ErFe6In6 (Immm)

The starting structure is that of ZrFe6Ga6 (Immm), with Zr replaced by Er, and Ga replaced by In.

Method
VASP relaxed the atoms and the lattice in PBE, with PBE PAW potentials (Fe_pv, In_d, Er_3), a 520 eV cutoff, Gaussian smearing of 0.1 eV and 6×6×6 k-points along the computed cell's own vectors. The spins are collinear and spin–orbit coupling is left out, so no moment has an orbital part. An atom's moment is the part within a sphere round it, so the atoms' moments needn't add up to the cell's. In a test, such moments on V to Ni lay typically 0.2 to 0.4 μB from measured ordered moments. In a test, a search of spin orders like the one below ended with antiparallel spins for three in four known antiferromagnets, and with parallel ones for seven in eight ferromagnets.

Computing times, on virtual CPUs of a shared server
Method | k-points | Work | Runs | Total CPU time
PBE (VASP) | 6×6×6 | 1 cell of 13 atoms, relaxed | 6 | 9.4 h
A total includes any relaxation, mostly from another method's geometry, and further runs for band edges, spin states, other properties or references, whose cells and meshes can differ.

The 4f electrons of Er are frozen in the core, as in Er³⁺, so no computed moment includes theirs. By Hund's rules the free ion has 9 μB, from spin and orbit together, and a crystal's field can lower that. The PBE formation energy is against the pure elements, each relaxed by the same method, and has no fitted corrections. In a test on known compounds, such values lay typically 0.05 eV per atom from measured enthalpies, and over 0.18 in one case of ten. It doesn't show whether the crystal is stable against other compounds.

Structure
The crystal is orthorhombic (Immm). Its 13-atom cell in extended XYZ format, in Å:
13
Lattice="-2.6553 4.636 4.5916 2.6553 -4.636 4.5916 2.6553 4.636 -4.5916" pbc="T T T"
Fe 0 2.394 4.592
Fe 2.655 2.242 0
Fe 1.328 2.318 -2.296
Fe 1.328 -2.318 2.296
Fe -1.328 2.318 2.296
Fe 1.328 2.318 2.296
In 0 3.014 0
In 0 6.258 0
In 0 0 6.055
In 0 0 3.128
In 2.655 0 1.628
In 0 4.636 2.964
Er 0 0 0

Spin moments in μB, without the 4f electrons of Er, in the same order of atoms:
PBE: 2.30 2.30 2.27 2.27 2.27 2.27 −0.07 −0.07 −0.07 −0.07 −0.08 −0.08 −0.24

Results
Net spin moment of the 13-atom cell, without the 4f electrons of Er: PBE gives 12.73 μB
Formation energy: PBE gives −0.010 eV/atom
Volume: PBE gives 17.39 Å³ per atom

In PBE the state given has parallel spins, and no gap or one of under 0.1 eV. Its spins started with sizes of 3 μB on Fe. The crystal was first relaxed from a start with parallel spins, and two other patterns of signs were then tried at that geometry. The first state is the one given. The nearest other had antiparallel spins that cancel, and lay 26 meV per atom of Fe above it. An order that wasn't tried may lie lower. The relaxation kept the symmetry of the atoms and their starting spins. Any distortions of under 0.02 Å were then averaged out.